Monoclinic ReMo4P5 from first principles

ReMo4P5 was modelled from WMo4P5 (C2; itself made from MoP by substitution) by replacing W by Re.

Structure relaxed by r2SCAN in the program VASP. Relaxed separately: the machine-learned potential SevenNet-l3i5.

Computing times, on virtual CPUs of a shared server
Method | k-points | One run
r2SCAN (VASP) | 7×7×8 | not given
r2SCAN (GPAW) | 7×7×8 | 5.5 min on 8 CPUs
SCAN (VASP) | 7×7×8 | not given
SevenNet-l3i5 | n/a | under 1 s on 1 CPU
One run is the wall time to compute the 10-atom cell from scratch, at fixed geometry with those k-points, plus any analysis of its bands, orbitals and charges, which differs between methods.

The density of states is a broadened average over interpolated bands, and can be 20% or more from the value at the Fermi level itself. The formation energy's elemental references include orthorhombic P.

Monoclinic, C2 (No. 5), with a = 11.580 Å, b = 5.610 Å, c = 4.520 Å, β = 102.7°
P 4c (0.1992, 0.167, 0.100), 4c (0.1000, 0.667, 0.298), 2b (0, 0.167, 1/2)
Mo 4c (0.3995, 0.000, 0.201), 4c (0.3010, 0.500, 0.401)
Re 2a (0, 0.000, 0)

Property | Method and value
Formation energy (eV/atom) | r2SCAN gives −0.618, SevenNet-l3i5 gives −0.582
Volume per atom (Å³) | r2SCAN gives 14.32, SevenNet-l3i5 gives 14.51
Density of states at E_F (states/eV per atom) | r2SCAN gives 0.29

It has no band gap in r2SCAN, and the states at the Fermi level are mainly Mo d.

At 0 K, SevenNet-l3i5 finds a vibration that is very soft or unstable.